Relaxed structures: MgZnAsF

In MgZnAsF at 6 GPa, every Mg atom was replaced by Ca, Mn, Cu or Cd. Each began in the structure of MgZnAsF, and the atoms and the lattice relaxed at 6 GPa within its symmetry.

CaZnAsF (P-6m2), at 6 GPa, relaxed in PBEsol (VASP):
{"group": "P-6m2", "cell": {"a": 4.803, "c": 4.413}, "sites": [["As", "1e", "2/3", "1/3", 0], ["Ca", "1a", 0, 0, 0], ["F", "1b", 0, 0, 0.5], ["Zn", "1f", "2/3", "1/3", 0.5]]}

MnZnAsF (P3m1), at 6 GPa, spin-polarized, relaxed in PBEsol (VASP):
{"group": "P3m1", "cell": {"a": 4.149, "c": 4.668}, "sites": [["As", "1c", "2/3", "1/3", 0.4404], ["F", "1a", 0, 0, 0.9404], ["Mn", "1a", 0, 0, 0.4396], ["Zn", "1c", "2/3", "1/3", 0.9403]]}

CuZnAsF (P3m1), at 6 GPa, relaxed in PBEsol (VASP):
{"group": "P3m1", "cell": {"a": 3.778, "c": 5.008}, "sites": [["As", "1c", "2/3", "1/3", 0.3962], ["Cu", "1a", 0, 0, 0.5145], ["F", "1a", 0, 0, 0.9471], ["Zn", "1c", "2/3", "1/3", 0.9028]]}

CdZnAsF (P-6m2), at 6 GPa, relaxed in PBEsol (VASP):
{"group": "P-6m2", "cell": {"a": 4.349, "c": 4.714}, "sites": [["As", "1e", "2/3", "1/3", 0], ["Cd", "1a", 0, 0, 0], ["F", "1b", 0, 0, 0.5], ["Zn", "1f", "2/3", "1/3", 0.5]]}
